Crystal record: MgIrRuFeC (Pmmm)

This crystal was modelled from MgRh2CoC (P4/mmm) by replacing Rh by Ru, then making a 1 + 1 superlattice of Ru and Ir (100) planes, then replacing Co by Fe.

How was it computed?
r2SCAN: meta-GGA DFT (our DFT code), gave the structure
HSE06: hybrid DFT (our DFT code), relaxed for itself
PBEsol: plane-wave DFT (our DFT code), relaxed for itself

Computing times, on virtual CPUs of a shared AMD EPYC server
Method | k-points | One run
r2SCAN (our DFT code) | 10×9×9 | 1.9 min on 1 CPU
PBEsol (our DFT code) | 10×9×9 | 60 s on 1 CPU
r2SCAN+rVV10 (our DFT code) | 10×9×9 | 64 s on 1 CPU
HSE06 (our DFT code) | 8×7×7 | 62 s on 4 CPUs
PBEsol+DMFT (w2dynamics) | 10×10×10 | not given
One run is the wall time to compute the 5-atom cell from scratch, at fixed geometry with those k-points, plus any analysis of its bands, orbitals and charges, which differs between methods. DMFT's k-points and times are for primitive cells, which can have fewer atoms, and one run covers its bands and all the iterations of its loop.

r2SCAN tends to overstate a metal's moments. The formation energy's elemental references include diamond-cubic C. HSE06 tends to make a metal's bands too wide and its moments too large, so a GGA is often nearer to measurement. Bulk MgIrRuFeC was computed with parallel spins. At its relaxed geometry under PBEsol, the lower of two antiparallel starts ends about 75 meV per magnetic atom lower, so the moment, gap and stability given are not the ground state's. That test may not hold for r2SCAN, which finds much larger moments.

Where are the atoms?
data_MgIrRuFeC
_symmetry_space_group_name_H-M 'Pmmm'
_symmetry_Int_Tables_number 47
_cell_length_a 3.89
_cell_length_b 4.058
_cell_length_c 4.063
_cell_angle_alpha 90
_cell_angle_beta 90
_cell_angle_gamma 90
loop_
_atom_site_label
_atom_site_fract_x
_atom_site_fract_y
_atom_site_fract_z
C1 0.5 0.5 0.5
Mg1 0 0 0
Fe1 0 0.5 0.5
Ir1 0.5 0.5 0
Ru1 0.5 0 0.5

What does the calculation predict?
Method | Formation energy (eV/atom) | Spin moment per atom (μB) | Volume per atom (Å³) | Bulk modulus (GPa)
r2SCAN | −0.052 | 0.64 | 12.83 | 209
HSE06 | −0.157 | 0.71 | 12.89 | 208
PBEsol | −0.024 | 0.36 | 12.32 | 214

It has no band gap in r2SCAN, and the states at the Fermi level are mainly Fe d and Ru d. It has none in HSE06 either. OFR2 in the program VASP has no result, as it failed a test of convergence. Dynamical mean-field theory (PBEsol+DMFT in w2dynamics; U = 6.6 eV and J = 0.82 eV on Fe d; U = 4.7 eV and J = 0.62 eV on Ru d) describes the paramagnet at 600 K. Such results depend on U and J. The paramagnet is a bad metal, in which d electrons of Fe scatter too strongly to form quasiparticles, so it has no mass enhancement. It has unscreened d moments of up to 1.9 μB.

What is known of its stability?
At 0 K, PBEsol finds no imaginary vibration at the zone centre.